Relaxed structures: SnPt2S4Se2

One point defect at a time was put into SnPt2S4Se2: S vacancy (site 2 of 4); S vacancy (site 4 of 4). The perfect cell has 36 atoms. Its lattice was held, and the atoms relaxed.

SnPt2S4Se2 (P3m1), relaxed in rVV10 (our DFT code):
{"group": "P3m1", "cell": {"a": 3.722, "c": 16.118}, "sites": [["Pt", "1a", 0, 0, 0.6722], ["Pt", "1a", 0, 0, 0.9891], ["S", "1b", "1/3", "2/3", 0.0637], ["S", "1b", "1/3", "2/3", 0.4327], ["S", "1c", "2/3", "1/3", 0.5965], ["S", "1c", "2/3", "1/3", 0.9152], ["Se", "1b", "1/3", "2/3", 0.7554], ["Se", "1c", "2/3", "1/3", 0.2357], ["Sn", "1a", 0, 0, 0.3395]]}

SnPt2S4Se2 (P3m1), relaxed in vdW-DF-cx (SIESTA) (doubtful: it relaxed to a cell whose proportions differ from the given one's by over 8%):
{"group": "P3m1", "cell": {"a": 3.668, "c": 15.551}, "sites": [["Pt", "1a", 0, 0, 0.6716], ["Pt", "1a", 0, 0, 0.9877], ["S", "1b", "1/3", "2/3", 0.0644], ["S", "1b", "1/3", "2/3", 0.4378], ["S", "1c", "2/3", "1/3", 0.5946], ["S", "1c", "2/3", "1/3", 0.912], ["Se", "1b", "1/3", "2/3", 0.7587], ["Se", "1c", "2/3", "1/3", 0.2327], ["Sn", "1a", 0, 0, 0.3404]]}

A neutral S vacancy (site 2 of 4) in SnPt2S4Se2 (P3m1), 36-atom cell, relaxed in HSE06+D3 (VASP):
{"group": "P3m1", "cell": {"a": 7.237, "c": 16.698}, "sites": [["Pt", "1c", "2/3", "1/3", 0.6762], ["Pt", "1c", "2/3", "1/3", 0.9839], ["Pt", "3d", 0.1667, 0.3334, 0.9852], ["Pt", "3d", 0.1695, 0.339, 0.6782], ["S", "1a", 0, 0, 0.9158], ["S", "1b", "1/3", "2/3", 0.0554], ["S", "1b", "1/3", "2/3", 0.4271], ["S", "3d", 0.0012, 0.5006, 0.6051], ["S", "3d", 0.0019, 0.501, 0.9151], ["S", "3d", 0.3312, 0.1656, 0.4278], ["S", "3d", 0.3347, 0.1674, 0.0548], ["Se", "1a", 0, 0, 0.2419], ["Se", "1b", "1/3", "2/3", 0.7588], ["Se", "3d", 0.3304, 0.1652, 0.7529], ["Se", "3d", 0.5006, 0.0013, 0.2426], ["Sn", "1c", "2/3", "1/3", 0.3411], ["Sn", "3d", 0.1666, 0.3333, 0.3395]]}

A neutral S vacancy (site 2 of 4) in SnPt2S4Se2 (P3m1), 36-atom cell, relaxed in rVV10 (our DFT code):
{"group": "P3m1", "cell": {"a": 7.443, "c": 16.118}, "sites": [["Pt", "1c", "2/3", "1/3", 0.6714], ["Pt", "1c", "2/3", "1/3", 0.9862], ["Pt", "3d", 0.1666, 0.3331, 0.9879], ["Pt", "3d", 0.1707, 0.3414, 0.6741], ["S", "1a", 0, 0, 0.9138], ["S", "1b", "1/3", "2/3", 0.063], ["S", "1b", "1/3", "2/3", 0.4331], ["S", "3d", 0.0028, 0.5014, 0.5965], ["S", "3d", 0.0029, 0.5014, 0.913], ["S", "3d", 0.3271, 0.1636, 0.4347], ["S", "3d", 0.3348, 0.1674, 0.0618], ["Se", "1a", 0, 0, 0.2356], ["Se", "1b", "1/3", "2/3", 0.7625], ["Se", "3d", 0.3292, 0.1646, 0.7525], ["Se", "3d", 0.5013, 0.0026, 0.2374], ["Sn", "1c", "2/3", "1/3", 0.344], ["Sn", "3d", 0.1666, 0.3332, 0.34]]}

A neutral S vacancy (site 2 of 4) in SnPt2S4Se2 (P3m1), 36-atom cell, relaxed in r2SCAN+D3(BJ) (our DFT code):
{"group": "P3m1", "cell": {"a": 7.275, "c": 16.438}, "sites": [["Pt", "1c", "2/3", "1/3", 0.6741], ["Pt", "1c", "2/3", "1/3", 0.9847], ["Pt", "3d", 0.1666, 0.3332, 0.9861], ["Pt", "3d", 0.1703, 0.3407, 0.6766], ["S", "1a", 0, 0, 0.9146], ["S", "1b", "1/3", "2/3", 0.0586], ["S", "1b", "1/3", "2/3", 0.4294], ["S", "3d", 0.0021, 0.5011, 0.6012], ["S", "3d", 0.0022, 0.5011, 0.9139], ["S", "3d", 0.33, 0.165, 0.4304], ["S", "3d", 0.3348, 0.1674, 0.0578], ["Se", "1a", 0, 0, 0.2402], ["Se", "1b", "1/3", "2/3", 0.7605], ["Se", "3d", 0.3296, 0.1648, 0.7525], ["Se", "3d", 0.5008, 0.0017, 0.2413], ["Sn", "1c", "2/3", "1/3", 0.3421], ["Sn", "3d", 0.1666, 0.3332, 0.3399]]}

A neutral S vacancy (site 2 of 4) in SnPt2S4Se2 (P3m1), 36-atom cell, relaxed in vdW-DF-cx (SIESTA) (doubtful: it relaxed to a cell whose proportions differ from the given one's by over 8%):
{"group": "P3m1", "cell": {"a": 7.337, "c": 15.551}, "sites": [["Pt", "1c", "2/3", "1/3", 0.6712], ["Pt", "1c", "2/3", "1/3", 0.9848], ["Pt", "3d", 0.1666, 0.3332, 0.9869], ["Pt", "3d", 0.1699, 0.3398, 0.673], ["S", "1a", 0, 0, 0.911], ["S", "1b", "1/3", "2/3", 0.0643], ["S", "1b", "1/3", "2/3", 0.4372], ["S", "3d", 0.0025, 0.5012, 0.5948], ["S", "3d", 0.0034, 0.5017, 0.9102], ["S", "3d", 0.3246, 0.1623, 0.4395], ["S", "3d", 0.3351, 0.1675, 0.0628], ["Se", "1a", 0, 0, 0.2313], ["Se", "1b", "1/3", "2/3", 0.7653], ["Se", "3d", 0.3295, 0.1647, 0.7562], ["Se", "3d", 0.502, 0.0041, 0.234], ["Sn", "1c", "2/3", "1/3", 0.346], ["Sn", "3d", 0.1666, 0.3332, 0.3398]]}

A neutral S vacancy (site 4 of 4) in SnPt2S4Se2 (P3m1), 36-atom cell, relaxed in HSE06+D3 (VASP):
{"group": "P3m1", "cell": {"a": 7.237, "c": 16.698}, "sites": [["Pt", "1c", "2/3", "1/3", 0.6786], ["Pt", "1c", "2/3", "1/3", 0.989], ["Pt", "3d", 0.1666, 0.3332, 0.6771], ["Pt", "3d", 0.1671, 0.3342, 0.9903], ["S", "1a", 0, 0, 0.6057], ["S", "1b", "1/3", "2/3", 0.058], ["S", "1b", "1/3", "2/3", 0.4227], ["S", "3d", 0.3282, 0.1641, 0.057], ["S", "3d", 0.3343, 0.1672, 0.4225], ["S", "3d", 0.5001, 0.0003, 0.9193], ["S", "3d", 0.5009, 0.0018, 0.6064], ["Se", "1a", 0, 0, 0.2379], ["Se", "1b", "1/3", "2/3", 0.7553], ["Se", "3d", 0.001, 0.5005, 0.2372], ["Se", "3d", 0.3306, 0.1653, 0.7563], ["Sn", "1c", "2/3", "1/3", 0.3343], ["Sn", "3d", 0.1666, 0.3332, 0.335]]}

A neutral S vacancy (site 4 of 4) in SnPt2S4Se2 (P3m1), 36-atom cell, relaxed in rVV10 (our DFT code):
{"group": "P3m1", "cell": {"a": 7.443, "c": 16.118}, "sites": [["Pt", "1c", "2/3", "1/3", 0.6749], ["Pt", "1c", "2/3", "1/3", 0.9898], ["Pt", "3d", 0.1667, 0.3333, 0.6732], ["Pt", "3d", 0.1678, 0.3356, 0.9925], ["S", "1a", 0, 0, 0.5974], ["S", "1b", "1/3", "2/3", 0.0685], ["S", "1b", "1/3", "2/3", 0.4301], ["S", "3d", 0.0019, 0.5009, 0.9167], ["S", "3d", 0.3269, 0.1635, 0.0617], ["S", "3d", 0.3344, 0.1672, 0.43], ["S", "3d", 0.5009, 0.0018, 0.5984], ["Se", "1a", 0, 0, 0.2334], ["Se", "1b", "1/3", "2/3", 0.7564], ["Se", "3d", 0.0017, 0.5008, 0.2322], ["Se", "3d", 0.3304, 0.1652, 0.7578], ["Sn", "1c", "2/3", "1/3", 0.3364], ["Sn", "3d", 0.1667, 0.3334, 0.3368]]}

A neutral S vacancy (site 4 of 4) in SnPt2S4Se2 (P3m1), 36-atom cell, relaxed in r2SCAN+D3(BJ) (our DFT code):
{"group": "P3m1", "cell": {"a": 7.275, "c": 16.438}, "sites": [["Pt", "1a", 0, 0, 0.677], ["Pt", "1a", 0, 0, 0.9893], ["Pt", "3d", 0.0001, 0.5, 0.6752], ["Pt", "3d", 0.5007, 0.0014, 0.9912], ["S", "1b", "1/3", "2/3", 0.6017], ["S", "1c", "2/3", "1/3", 0.0615], ["S", "1c", "2/3", "1/3", 0.4258], ["S", "3d", 0.1662, 0.3324, 0.4255], ["S", "3d", 0.1696, 0.3392, 0.0592], ["S", "3d", 0.3313, 0.1656, 0.6026], ["S", "3d", 0.3336, 0.1668, 0.9179], ["Se", "1b", "1/3", "2/3", 0.237], ["Se", "1c", "2/3", "1/3", 0.7553], ["Se", "3d", 0.1682, 0.3364, 0.7566], ["Se", "3d", 0.3344, 0.1672, 0.2363], ["Sn", "1a", 0, 0, 0.3356], ["Sn", "3d", 0.0001, 0.5, 0.3361]]}

A neutral S vacancy (site 4 of 4) in SnPt2S4Se2 (P3m1), 36-atom cell, relaxed in vdW-DF-cx (SIESTA) (doubtful: it relaxed to a cell whose proportions differ from the given one's by over 8%):
{"group": "P3m1", "cell": {"a": 7.337, "c": 15.551}, "sites": [["Pt", "1c", "2/3", "1/3", 0.6745], ["Pt", "1c", "2/3", "1/3", 0.9897], ["Pt", "3d", 0.1667, 0.3333, 0.6723], ["Pt", "3d", 0.1672, 0.3345, 0.9921], ["S", "1a", 0, 0, 0.5952], ["S", "1b", "1/3", "2/3", 0.0702], ["S", "1b", "1/3", "2/3", 0.4343], ["S", "3d", 0.0021, 0.5011, 0.9147], ["S", "3d", 0.3278, 0.1639, 0.0637], ["S", "3d", 0.3344, 0.1672, 0.434], ["S", "3d", 0.5011, 0.0022, 0.5964], ["Se", "1a", 0, 0, 0.2293], ["Se", "1b", "1/3", "2/3", 0.7594], ["Se", "3d", 0.0023, 0.5012, 0.2278], ["Se", "3d", 0.3298, 0.1649, 0.7611], ["Sn", "1c", "2/3", "1/3", 0.3361], ["Sn", "3d", 0.1667, 0.3335, 0.3367]]}
